Mg4SnSb (P4/mmm)

The starting structure is a calculated one from the Alexandria database (agm005835663).

Our DFT code relaxed the cell in PBEsol, with our DFT code's soft PAW datasets, plane waves to 420 eV, Gaussian smearing of 0.1 eV. A copy was also relaxed with the machine-learned potential MACE-MPA-0.

Computing times, on virtual CPUs of a shared AMD EPYC server
Method | k-points | One run
PBEsol (our DFT code) | 8×8×6 | 33 s on 1 CPU
revTPSS (VASP) | 8×8×6 | not given
HSE06 (our DFT code) | 7×7×5 | 32 s on 4 CPUs
HISS+SOC (our DFT code) | 7×7×5 | 72 s on 16 CPUs
MACE-MPA-0 | n/a | under 1 s on 1 CPU
One run is the wall time to compute the 6-atom cell from scratch, at fixed geometry with those k-points, plus any analysis of its bands, orbitals and charges, which differs between methods.

PBEsol: This metal's shear constants change too much with the k-mesh or smearing to give. The plasma energy is the unscreened one, from the bands' slopes on the Fermi surface, which was sampled on a fine grid of its own, and not on the k-mesh. It is not the plasmon's energy, which is shifted by transitions between bands. Among metals that have been measured, Drude fits to optical data mostly come within 10% of such values for simple and noble metals. They are up to about 40% lower for transition metals and their compounds, and lower still for strongly correlated ones. The mean over directions is a root mean square. The resistivity is only the part that phonons cause in a perfect, ordered crystal, by the Boltzmann equation with harmonic phonons and no thermal expansion. In tests, half of 74 compounds measured 1.1 to 2 times r2SCAN's value, or 1.2 to 2.1 times PBEsol's, in part from their defects. A quarter measured more, carbides often several times as much, and a few about a third less than was computed. The mean over directions is the inverse of the mean conductivity, and is near a polycrystal's value.

Method | Formation energy (eV/atom) | Volume per atom (Å³) | Resistivity from phonons at 300 K (mean over directions), in μΩ cm | Drude plasma energy (mean over directions), in eV
PBEsol | −0.206 | 26.04 | 24.4 | 4.87
MACE-MPA-0 | −0.213 | 26.33 | n/a | n/a

It has no band gap in PBEsol. It has none in HSE06 or HISS+SOC either. VdW-DF2 in the program VASP disagrees on the volume per atom, giving 28.82 Å³.

At 0 K, PBEsol finds no imaginary vibration in a supercell of 108 atoms.

data_Mg4SnSb
_symmetry_space_group_name_H-M 'P4/mmm'
_symmetry_Int_Tables_number 123
_cell_length_a 4.776
_cell_length_b 4.776
_cell_length_c 6.848
_cell_angle_alpha 90
_cell_angle_beta 90
_cell_angle_gamma 90
loop_
_atom_site_label
_atom_site_fract_x
_atom_site_fract_y
_atom_site_fract_z
Mg1 0 0.5 0.242
Sn1 0 0 0
Sb1 0.5 0.5 0.5